Relaxed structures: NaZrPO5

Biaxial strain was applied to NaZrPO5 in the (001) plane. Positive strain is tensile. Indices refer to the conventional cell of the ordered crystal (C2/c). The atoms and the rest of the lattice relaxed, so that the only stress is the imposed one.

NaZrPO5 (C2/c), relaxed in GAM (VASP):
{"group": "C2/c", "cell": {"a": 7.127, "b": 8.792, "c": 7.538, "beta": 115.73}, "sites": [["Na", "4e", 0, 0.3295, 0.75], ["O", "4e", 0, 0.0764, 0.75], ["O", "8f", 0.0748, 0.2276, 0.1248], ["O", "8f", 0.1768, 0.435, 0.3858], ["P", "4e", 0, 0.3288, 0.25], ["Zr", "4a", 0, 0, 0]]}

NaZrPO5 (C2/c), +1.2% biaxial strain in the (001) plane, relaxed in r2SCAN (VASP):
{"group": "C2/c", "cell": {"a": 7.018, "b": 8.844, "c": 7.449, "beta": 115.98}, "sites": [["Na", "4e", 0, 0.3315, 0.25], ["O", "4e", 0, 0.0809, 0.25], ["O", "8f", 0.0826, 0.2241, 0.63], ["O", "8f", 0.1762, 0.4307, 0.8916], ["P", "4e", 0, 0.3249, 0.75], ["Zr", "4a", 0, 0, 0]]}

NaZrPO5 (C2/c), +1.2% biaxial strain in the (001) plane, relaxed in PBEsol (VASP):
{"group": "C2/c", "cell": {"a": 7.04, "b": 8.853, "c": 7.461, "beta": 116.12}, "sites": [["Na", "4e", 0, 0.3304, 0.75], ["O", "4e", 0, 0.0795, 0.75], ["O", "8f", 0.0807, 0.2235, 0.1275], ["O", "8f", 0.178, 0.4312, 0.3909], ["P", "4e", 0, 0.3246, 0.25], ["Zr", "4a", 0, 0, 0]]}

NaZrPO5 (C2/c), +2.4% biaxial strain in the (001) plane, relaxed in r2SCAN (VASP):
{"group": "C2/c", "cell": {"a": 7.102, "b": 8.949, "c": 7.436, "beta": 116.79}, "sites": [["Na", "4e", 0, 0.3309, 0.25], ["O", "4e", 0, 0.0809, 0.25], ["O", "8f", 0.0777, 0.2243, 0.6276], ["O", "8f", 0.1777, 0.43, 0.8899], ["P", "4e", 0, 0.3247, 0.75], ["Zr", "4a", 0, 0, 0]]}

NaZrPO5 (C2/c), +2.4% biaxial strain in the (001) plane, relaxed in PBEsol (VASP):
{"group": "C2/c", "cell": {"a": 7.124, "b": 8.958, "c": 7.448, "beta": 116.92}, "sites": [["Na", "4e", 0, 0.3294, 0.75], ["O", "4e", 0, 0.0794, 0.75], ["O", "8f", 0.0757, 0.2237, 0.1251], ["O", "8f", 0.1796, 0.4305, 0.389], ["P", "4e", 0, 0.3244, 0.25], ["Zr", "4a", 0, 0, 0]]}

NaZrPO5 (C2/c), +3.6% biaxial strain in the (001) plane, relaxed in r2SCAN (VASP):
{"group": "C2/c", "cell": {"a": 7.185, "b": 9.053, "c": 7.424, "beta": 117.58}, "sites": [["Na", "4e", 0, 0.3296, 0.75], ["O", "4e", 0, 0.0806, 0.75], ["O", "8f", 0.0728, 0.2247, 0.1252], ["O", "8f", 0.1792, 0.4294, 0.388], ["P", "4e", 0, 0.3245, 0.25], ["Zr", "4a", 0, 0, 0]]}

NaZrPO5 (C2/c), +3.6% biaxial strain in the (001) plane, relaxed in PBEsol (VASP):
{"group": "C2/c", "cell": {"a": 7.208, "b": 9.063, "c": 7.435, "beta": 117.73}, "sites": [["Na", "4e", 0, 0.3284, 0.75], ["O", "4e", 0, 0.0793, 0.75], ["O", "8f", 0.0708, 0.2239, 0.1227], ["O", "8f", 0.1809, 0.4299, 0.387], ["P", "4e", 0, 0.3242, 0.25], ["Zr", "4a", 0, 0, 0]]}

NaZrPO5 (C2/c), +3.6% biaxial strain in the (001) plane, relaxed in GAM (VASP):
{"group": "C2/c", "cell": {"a": 7.382, "b": 9.109, "c": 7.495, "beta": 118.11}, "sites": [["Na", "4e", 0, 0.3281, 0.75], ["O", "4e", 0, 0.0763, 0.75], ["O", "8f", 0.0602, 0.2284, 0.1177], ["O", "8f", 0.1802, 0.4333, 0.3797], ["P", "4e", 0, 0.3283, 0.25], ["Zr", "4a", 0, 0, 0]]}

NaZrPO5 (C2/c), +3.6% biaxial strain in the (001) plane, other dimensions held, relaxed in r2SCAN (VASP):
{"group": "C2/c", "cell": {"a": 7.185, "b": 9.053, "c": 7.513, "beta": 115.96}, "sites": [["Na", "4e", 0, 0.3283, 0.75], ["O", "4e", 0, 0.0768, 0.75], ["O", "8f", 0.0688, 0.2252, 0.1222], ["O", "8f", 0.1782, 0.4299, 0.3815], ["P", "4e", 0, 0.3257, 0.25], ["Zr", "4a", 0, 0, 0]]}

NaZrPO5 (C2/c), +3.6% biaxial strain in the (001) plane, other dimensions held, relaxed in PBEsol (VASP):
{"group": "C2/c", "cell": {"a": 7.207, "b": 9.063, "c": 7.524, "beta": 116.1}, "sites": [["Na", "4e", 0, 0.3274, 0.25], ["O", "4e", 0, 0.0754, 0.25], ["O", "8f", 0.0667, 0.2243, 0.6198], ["O", "8f", 0.18, 0.4303, 0.8804], ["P", "4e", 0, 0.3253, 0.75], ["Zr", "4a", 0, 0, 0]]}
